Relaxed structures: PbSnGeTe4

Biaxial strain was applied to a sheet of PbSnGeTe4 in its plane. Positive strain is tensile. Only the atoms relaxed in the strained cells.

A sheet of PbSnGeTe4, relaxed in PBEsol (VASP):
7
Lattice="4.1888 0 0 -2.0944 3.6276 0 0 0 24.0872" pbc="T T F"
Te 0 0 6.519
Sn 0 2.418 8.191
Te 2.094 1.209 10.071
Ge 0 0 11.899
Te 0 2.418 13.411
Pb 2.094 1.209 15.854
Te 0 0 17.585

A sheet of PbSnGeTe4, -0.8% biaxial strain in its plane, relaxed in PBEsol (VASP):
7
Lattice="4.1553 0 0 -2.0776 3.5986 0 0 0 24.0872" pbc="T T F"
Te 0 0 6.467
Sn 0 2.399 8.155
Te 2.078 1.2 10.058
Ge 0 0 11.895
Te 0 2.399 13.428
Pb 2.078 1.2 15.89
Te 0 0 17.638

A sheet of PbSnGeTe4, +0.8% biaxial strain in its plane, relaxed in PBEsol (VASP):
7
Lattice="4.2223 0 0 -2.1112 3.6566 0 0 0 24.0872" pbc="T T F"
Te 0 0 6.571
Sn 0 2.438 8.228
Te 2.111 1.219 10.086
Ge 0 0 11.901
Te 0 2.438 13.392
Pb 2.111 1.219 15.82
Te 0 0 17.532

A sheet of PbSnGeTe4, +1.6% biaxial strain in its plane, relaxed in PBEsol (VASP):
7
Lattice="4.2558 0 0 -2.1279 3.6856 0 0 0 24.0872" pbc="T T F"
Te 0 0 6.626
Sn 0 2.457 8.266
Te 2.128 1.229 10.103
Ge 0 0 11.904
Te 0 2.457 13.372
Pb 2.128 1.229 15.782
Te 0 0 17.477
